Relaxed structures: PbFe2P4O14

In PbFe2P4O14, one O atom in 28 (site 1 of 7) was replaced by N, F or S. All runs used one cell of 42 atoms, in which the atoms and the lattice relaxed.

PbFe2P4O14 (P-1), spin-polarized, not the ground state, relaxed in PBEsol:
{"group": "P-1", "cell": {"a": 4.823, "b": 7.142, "c": 7.901, "alpha": 89.39, "beta": 87.56, "gamma": 73.12}, "sites": [["Fe", "1b", 0, 0, 0.5], ["Fe", "1e", 0.5, 0.5, 0], ["O", "2i", 0.0879, 0.1993, 0.3535], ["O", "2i", 0.1167, 0.6473, 0.9161], ["O", "2i", 0.1863, 0.0925, 0.7095], ["O", "2i", 0.1925, 0.4427, 0.6508], ["O", "2i", 0.3094, 0.4382, 0.2068], ["O", "2i", 0.3741, 0.823, 0.4298], ["O", "2i", 0.4891, 0.2399, 0.8867], ["P", "2i", 0.0334, 0.3826, 0.2471], ["P", "2i", 0.3852, 0.2268, 0.7049], ["Pb", "1a", 0, 0, 0]]}

PbFe2P4O14 (P-1), spin-polarized, not the ground state, relaxed in r2SCAN:
{"group": "P-1", "cell": {"a": 4.817, "b": 7.143, "c": 7.886, "alpha": 89.58, "beta": 87.58, "gamma": 73.18}, "sites": [["Fe", "1b", 0, 0, 0.5], ["Fe", "1e", 0.5, 0.5, 0], ["O", "2i", 0.0882, 0.1984, 0.3511], ["O", "2i", 0.1166, 0.6462, 0.9156], ["O", "2i", 0.1846, 0.0962, 0.7069], ["O", "2i", 0.191, 0.4443, 0.6501], ["O", "2i", 0.3084, 0.4375, 0.2075], ["O", "2i", 0.3765, 0.8212, 0.4311], ["O", "2i", 0.4862, 0.2423, 0.884], ["P", "2i", 0.0337, 0.382, 0.2474], ["P", "2i", 0.3834, 0.2294, 0.7026], ["Pb", "1a", 0, 0, 0]]}

PbFe2P4O14 (P-1), spin-polarized, not the ground state, relaxed in B3LYP:
{"group": "P-1", "cell": {"a": 4.882, "b": 7.161, "c": 8.047, "alpha": 89.18, "beta": 86.79, "gamma": 74.05}, "sites": [["Fe", "1b", 0, 0, 0.5], ["Fe", "1e", 0.5, 0.5, 0], ["O", "2i", 0.0774, 0.2088, 0.3584], ["O", "2i", 0.138, 0.6514, 0.9038], ["O", "2i", 0.1867, 0.094, 0.7072], ["O", "2i", 0.2039, 0.4396, 0.6516], ["O", "2i", 0.2811, 0.4461, 0.1984], ["O", "2i", 0.3702, 0.8284, 0.4228], ["O", "2i", 0.4794, 0.242, 0.8835], ["P", "2i", 0.0159, 0.3861, 0.2498], ["P", "2i", 0.3864, 0.226, 0.7049], ["Pb", "1a", 0, 0, 0]]}

N substituting for O (site 1 of 7) in PbFe2P4O14 (P-1), 1 in 28, spin-polarized, not the ground state, relaxed in PBEsol:
42
Lattice="-2.7428 6.789 0.0069 -4.4063 -0.0542 7.7961 5.2443 0.0247 7.8917" pbc="T T T"
Pb -2.602 6.733 0.201
N 0.952 1.154 2.736
O 0.337 3.75 2.815
O -1.195 5.503 3.487
Fe 0.257 0.046 3.869
O -1.12 1.233 4.382
O -2.635 3.04 5.036
O 2.127 3.083 5.124
O -3.293 5.512 5.054
P -2.153 1.546 5.455
P 2.632 1.606 5.548
O 1.41 0.672 5.596
P -3.341 4.225 5.853
P 1.436 4.255 5.959
O -4.776 3.834 6.165
O 0.007 3.85 6.257
O -1.567 1.614 6.889
O 3.23 1.699 6.976
O -2.521 4.391 7.162
O 2.292 4.443 7.24
Fe -0.976 3.356 7.846
Pb -2.269 6.763 7.873
O -4.214 2.386 8.463
O 0.631 2.397 8.477
O -5.166 5.113 8.765
O -0.389 5.099 8.789
O -1.949 2.862 9.475
O 2.896 3.002 9.491
P -3.397 2.515 9.772
P 1.472 2.568 9.769
O 1.487 6.089 10.129
P -4.565 5.185 10.195
P 0.247 5.182 10.203
O -3.343 6.105 10.172
O 1.427 1.262 10.533
O 0.742 3.701 10.623
O -0.733 5.521 11.293
Fe 0.644 0.004 11.801
O -0.761 1.243 12.271
O -2.929 5.472 12.944
O 1.855 0.669 13.355
Fe -0.537 3.344 15.643

N substituting for O (site 1 of 7) in PbFe2P4O14 (P-1), 1 in 28, spin-polarized, not the ground state, relaxed in r2SCAN:
42
Lattice="-2.7761 6.816 0.0008 -4.4109 -0.0416 7.7958 5.2295 -0.0139 7.8797" pbc="T T T"
N 1.02 1.161 2.754
O 0.317 3.741 2.816
O -1.224 5.494 3.47
Fe 0.247 0.053 3.858
O -1.151 1.252 4.369
O -2.665 3.061 5.025
O 2.11 3.06 5.114
O -3.335 5.521 5.06
P -2.177 1.575 5.43
P 2.606 1.587 5.536
O 1.379 0.669 5.574
P -3.372 4.234 5.843
P 1.417 4.23 5.938
O -4.791 3.826 6.165
O -0.003 3.827 6.235
O -1.602 1.637 6.862
O 3.179 1.673 6.964
O -2.546 4.397 7.14
O 2.265 4.41 7.216
Pb 0.453 -0.027 7.834
Fe -1.001 3.368 7.831
Pb -7.029 6.705 7.945
O -4.257 2.375 8.495
O 0.59 2.398 8.49
O -5.172 5.111 8.768
O -0.392 5.102 8.777
O -1.992 2.882 9.461
O 2.845 2.992 9.488
P -3.425 2.529 9.779
P 1.428 2.57 9.773
O 1.463 6.089 10.122
P -4.599 5.182 10.204
P 0.224 5.19 10.191
O -3.378 6.094 10.185
O 1.382 1.277 10.538
O 0.714 3.715 10.61
O -0.758 5.543 11.26
Fe 0.616 -0.022 11.777
O -0.792 1.218 12.28
O -2.947 5.457 12.938
O 1.826 0.658 13.322
Fe -0.574 3.327 15.645

F substituting for O (site 1 of 7) in PbFe2P4O14 (P-1), 1 in 28, spin-polarized, not the ground state, relaxed in PBEsol:
42
Lattice="-2.7728 6.87 -0.0161 -4.5067 -0.1032 7.9787 5.1654 -0.0594 7.9637" pbc="T T T"
O -3.74 6.193 2.339
F 0.966 1.685 2.97
O -1.172 5.838 3.307
Fe -2.719 6.632 4.092
O -1.259 1.082 4.563
O -2.733 2.91 5.245
O 2.075 2.954 5.183
O -3.45 5.303 5.216
O 1.286 0.565 5.617
P 2.538 1.465 5.62
P -2.249 1.426 5.655
P 1.376 4.173 5.946
P -3.476 4.054 6.08
O -0.056 3.784 6.274
O -4.889 3.613 6.382
O -1.628 1.508 7.073
O 3.092 1.527 7.067
O 2.199 4.393 7.247
O -2.642 4.312 7.353
Pb 0.341 -0.04 7.921
Fe -0.981 3.371 7.929
Pb 2.325 6.738 7.853
Fe 3.718 3.33 7.962
O -4.322 2.247 8.728
O 0.523 2.294 8.668
O -5.302 5.207 8.803
O -0.357 5.152 8.827
O -2.009 2.953 9.631
O 2.781 2.953 9.618
P -3.459 2.722 9.878
P 1.359 2.54 9.958
P -4.692 5.359 10.209
O -3.441 6.244 10.186
P 0.177 5.226 10.279
O 0.647 3.748 10.729
O -4.181 3.874 10.668
O 1.296 1.326 10.851
O -0.87 5.574 11.308
Fe 0.511 -0.109 11.943
O -0.945 1.016 12.549
O -3.036 5.303 13.058
O 1.672 0.456 13.649

F substituting for O (site 1 of 7) in PbFe2P4O14 (P-1), 1 in 28, spin-polarized, not the ground state, relaxed in r2SCAN:
42
Lattice="-2.7754 6.861 -0.0046 -4.5068 -0.088 7.9688 5.1615 -0.0496 7.9516" pbc="T T T"
O -3.751 6.175 2.349
F 0.966 1.665 2.977
O -1.167 5.808 3.321
Fe -2.718 6.653 4.085
O -1.27 1.119 4.542
O -2.75 2.934 5.231
O 2.071 2.969 5.18
O -3.455 5.328 5.238
O 1.289 0.594 5.596
P -2.259 1.456 5.621
P 2.537 1.484 5.604
P 1.371 4.179 5.94
P -3.487 4.07 6.071
O -0.053 3.792 6.26
O -4.889 3.625 6.37
O -1.653 1.525 7.037
O 3.086 1.534 7.042
O 2.187 4.401 7.232
O -2.656 4.302 7.342
Pb 0.34 -0.035 7.89
Fe -0.992 3.369 7.921
Pb 2.335 6.736 7.857
Fe 3.721 3.335 7.961
O -4.32 2.258 8.748
O 0.527 2.305 8.669
O -0.368 5.148 8.841
O -5.273 5.207 8.825
O -2.016 2.941 9.635
O 2.767 2.963 9.624
P -3.458 2.722 9.889
P 1.353 2.551 9.952
P -4.683 5.351 10.231
O -3.437 6.232 10.218
P 0.168 5.224 10.281
O 0.64 3.75 10.72
O -4.163 3.871 10.677
O 1.286 1.336 10.834
O -0.868 5.574 11.309
Fe 0.507 -0.091 11.925
O -0.954 1.05 12.526
O -3.041 5.322 13.048
O 1.665 0.497 13.594

S substituting for O (site 1 of 7) in PbFe2P4O14 (P-1), 1 in 28, spin-polarized, not the ground state, relaxed in PBEsol:
42
Lattice="-3.0647 7.0432 -0.1741 -4.3015 -0.0126 7.9302 5.4455 -0.3502 8.2043" pbc="T T T"
O -3.765 6.312 2.123
O 0.097 3.744 2.895
O -1.39 5.604 3.531
Fe -2.841 6.886 4.006
O -1.118 1.209 4.498
O -2.691 3.102 4.946
O -3.725 5.433 4.94
P -2.225 1.636 5.45
P -3.367 4.264 5.846
O 1.231 0.474 5.866
P 2.57 1.231 5.917
P 1.715 4.008 5.988
O 0.281 3.636 6.334
O -4.602 3.678 6.504
O -2.257 4.679 6.841
O -1.782 1.787 6.93
O 2.565 4.302 7.247
O 2.979 1.401 7.399
Fe -0.924 3.347 7.77
Pb -6.796 6.929 8.075
Fe 3.818 3.059 8.198
Pb -2.056 6.623 8.277
O -0.079 5.141 8.694
O 0.281 2.22 8.824
O -4.524 2.288 8.806
O -5.218 5.135 8.948
O -2.312 3.603 9.181
O 2.573 2.932 9.691
P -3.441 2.783 9.786
P 1.159 2.522 10.068
P 0.311 5.265 10.195
P -4.677 5.23 10.405
O -3.429 6.123 10.383
S -2.613 1.169 10.645
O 0.452 3.779 10.794
O 1.126 1.357 11.022
O -0.763 5.97 10.968
Fe 0.829 -0.26 12.155
O -2.509 5.095 12.899
O -0.671 0.577 13
O -1.924 2.697 13.234
O 2.014 0.351 13.645

S substituting for O (site 1 of 7) in PbFe2P4O14 (P-1), 1 in 28, spin-polarized, not the ground state, relaxed in r2SCAN:
42
Lattice="-3.0519 7.0325 -0.163 -4.2819 0 7.9022 5.4184 -0.3394 8.1736" pbc="T T T"
O -3.742 6.314 2.101
O 0.112 3.723 2.912
O -1.411 5.552 3.554
Fe -2.829 6.873 3.999
O -1.104 1.244 4.441
O -2.693 3.116 4.912
O -3.755 5.434 4.941
P -2.196 1.663 5.398
P -3.367 4.263 5.82
O 1.203 0.488 5.86
P 2.559 1.196 5.947
P 1.759 3.98 5.949
O 0.316 3.645 6.252
O -4.565 3.657 6.507
O -2.239 4.686 6.783
O -1.745 1.815 6.865
O 2.556 4.276 7.235
O 2.935 1.38 7.428
Fe -0.903 3.397 7.706
Pb -6.763 6.946 8.007
Fe 3.785 3.055 8.219
Pb -2.113 6.632 8.263
O -0.061 5.162 8.619
O -4.508 2.288 8.816
O 0.272 2.267 8.8
O -5.198 5.115 8.962
O -2.325 3.629 9.129
O 2.531 2.928 9.722
P -3.411 2.794 9.765
P 1.104 2.562 10.065
P 0.305 5.311 10.116
P -4.671 5.205 10.416
O -3.446 6.111 10.41
S -2.55 1.2 10.599
O 0.403 3.845 10.74
O -0.772 6.075 10.816
O 0.999 1.433 11.041
Fe 0.825 -0.243 12.113
O -2.364 5.047 12.821
O -0.672 0.486 13.065
O -1.854 2.663 13.225
O 2.035 0.377 13.568

S substituting for O (site 1 of 7) in PbFe2P4O14 (P-1), 1 in 28, spin-polarized, not the ground state, relaxed in B3LYP:
42
Lattice="-3.0579 7.0975 -0.1867 -4.3511 -0.0478 8.1214 5.4781 -0.3436 8.3873" pbc="T T T"
O -3.861 6.304 2.273
O 0.112 3.806 2.877
O -1.35 5.68 3.546
Fe -2.819 6.92 4.13
O -1.123 1.191 4.659
O -2.689 3.098 5.121
O -3.643 5.448 5.093
P -2.232 1.621 5.591
O 1.355 0.515 5.882
P 2.641 1.34 5.936
P -3.338 4.278 6
P 1.703 4.099 6.144
O 0.327 3.681 6.612
O -4.581 3.744 6.663
O -2.238 4.669 7.008
O -1.786 1.764 7.061
O 2.638 4.377 7.338
O 3.076 1.493 7.402
Fe -0.947 3.308 7.972
Fe 3.86 3.108 8.301
Pb -6.99 6.9 8.36
Pb -2.12 6.618 8.473
O -4.607 2.314 8.998
O 0.249 2.192 9.063
O -0.167 5.159 9.077
O -5.266 5.186 9.176
O -2.383 3.545 9.342
O 2.562 2.939 9.77
P -3.521 2.781 9.973
P 1.205 2.473 10.244
P 0.283 5.207 10.558
P -4.701 5.261 10.616
O -3.435 6.12 10.611
S -2.73 1.168 10.851
O 0.535 3.696 11.041
O 1.282 1.256 11.126
O -0.77 5.776 11.447
Fe 0.836 -0.278 12.456
O -0.634 0.764 13.161
O -2.701 5.2 13.31
O -2.019 2.781 13.516
O 2.028 0.376 13.923

S substituting for O (site 1 of 7) in PbFe2P4O14 (P-1), 1 in 28, spin-polarized, not the ground state, relaxed in HSE06:
42
Lattice="-3.0552 7.0464 -0.1816 -4.3322 -0.0375 8.0364 5.4279 -0.3574 8.2846" pbc="T T T"
O -3.834 6.267 2.241
O 0.094 3.76 2.874
O -1.376 5.621 3.519
Fe -2.832 6.87 4.074
O -1.125 1.193 4.595
O -2.686 3.087 5.045
O -3.669 5.418 5.036
P -2.229 1.62 5.528
O 1.307 0.499 5.824
P 2.599 1.308 5.88
P -3.338 4.25 5.932
P 1.676 4.044 6.061
O 0.298 3.621 6.499
O -4.566 3.699 6.599
O -2.232 4.65 6.926
O -1.798 1.766 6.997
O 3.017 1.463 7.347
O 2.593 4.328 7.262
Fe -0.957 3.314 7.884
Fe 3.812 3.08 8.216
Pb -6.945 6.887 8.259
Pb -2.126 6.576 8.407
O 0.228 2.173 8.95
O -4.598 2.291 8.912
O -0.157 5.089 8.928
O -5.248 5.135 9.071
O -2.391 3.555 9.251
O 2.529 2.926 9.687
P -3.512 2.767 9.876
P 1.17 2.455 10.133
P 0.262 5.161 10.414
P -4.703 5.214 10.514
O -3.448 6.083 10.507
S -2.702 1.158 10.729
O 0.488 3.665 10.93
O 1.239 1.24 11.012
O -0.806 5.758 11.258
Fe 0.806 -0.28 12.31
O -0.659 0.725 13.036
O -2.696 5.149 13.141
O -2.011 2.749 13.356
O 1.988 0.355 13.765
